Computed properties of Sn7S2Se2Te3 (C2/m)

Sn7S2Se2Te3 was modelled from Pb7S2Se2Te3 (C2/m; itself made from PbS by substitution) by replacing Pb by Sn.

Method
We optimised the atoms and lattice with plane-wave r2SCAN in VASP, keeping the symmetry. We then ran TASK (GPAW) on the result. For comparison we relaxed it with PBEsol (VASP) and the machine-learned potential PET-OMat-S.

Computing times, on virtual CPUs of a shared Intel Xeon server
Method | k-points | One run
r2SCAN (VASP) | 8×8×4 | not given
r2SCAN (GPAW) | 8×8×4 | 28 min on 8 CPUs
PBEsol (VASP) | 8×8×4 | not given
TASK (GPAW) | 8×8×4 | 24 min on 8 CPUs
HSE06 (VASP) | 4×4×2 | not given
PET-OMat-S | n/a | under 1 s on 1 CPU
One run is the wall time to compute the 14-atom cell from scratch, at fixed geometry with those k-points, plus any analysis of its bands, orbitals and charges, which differs between methods.

Spin-orbit coupling is left out of the properties listed below, though the crystal holds Te. The formation energy's elemental references include the S8 molecule. TASK is a meta-GGA for band gaps, whose exchange depends strongly on the kinetic energy density, with LDA correlation.

Properties
Property | r2SCAN | PBEsol | PET-OMat-S | TASK
Band gap (eV) | 0.00 | 0.00 | n/a | 0.18
Formation energy (eV/atom) | −0.325 | −0.366 | −0.358 | n/a
Volume per atom (Å³) | 28.72 | 27.49 | 29.11 | n/a
Bulk modulus (GPa) | n/a | n/a | 40 | n/a

It has no band gap in r2SCAN.

Stability
At 0 K, PET-OMat-S finds it unstable, with imaginary vibration at the zone centre (down to 46i cm⁻¹).

Structure
data_Sn7S2Se2Te3
_symmetry_space_group_name_H-M 'C2/m'
_symmetry_Int_Tables_number 12
_cell_length_a 19.129
_cell_length_b 4.31
_cell_length_c 10.487
_cell_angle_alpha 90
_cell_angle_beta 111.53
_cell_angle_gamma 90
loop_
_atom_site_label
_atom_site_fract_x
_atom_site_fract_y
_atom_site_fract_z
S1 0.8671 0 0.0722
Se1 0.5776 0 0.2068
Te1 0.287 0 0.3469
Te2 0 0 0.5
Sn1 0 0 0
Sn2 0.7013 0 0.1159
Sn3 0.4262 0 0.2653
Sn4 0.1417 0 0.4216